WPdSi (Pnma)

The starting structure is that of HfPdSi (Pnma), with Hf replaced by W.

The geometry is from PBE (GPAW, 500 eV cutoff) under symmetry constraints.

Computing times, on virtual CPUs of a shared server
Method | k-points | One run
PBE (GPAW) | 5×8×4 | 2.2 min on 8 CPUs
One run is the wall time to compute the 12-atom cell from scratch, at fixed geometry with those k-points, plus any analysis of its bands, orbitals and charges, which differs between methods.

The density of states is a broadened average over interpolated bands, and can be 20% or more from the value at the Fermi level itself.

data_WPdSi
_symmetry_space_group_name_H-M 'Pnma'
_symmetry_Int_Tables_number 62
_cell_length_a 6.519
_cell_length_b 3.64
_cell_length_c 7.472
_cell_angle_alpha 90
_cell_angle_beta 90
_cell_angle_gamma 90
loop_
_atom_site_label
_atom_site_fract_x
_atom_site_fract_y
_atom_site_fract_z
Si1 0.2758 0.25 0.1366
Pd1 0.1464 0.25 0.4311
W1 0.0238 0.25 0.8612

Method | Formation energy (eV/atom) | Volume per atom (Å³) | Density of states within 0.4 eV of E_F (states/eV per atom)
PBE | −0.188 | 14.77 | 0.52

It has no band gap in PBE, and the states at the Fermi level are mainly W d. The machine-learned potential SevenNet-l3i5 has no result, as it relaxes the parent to another structure.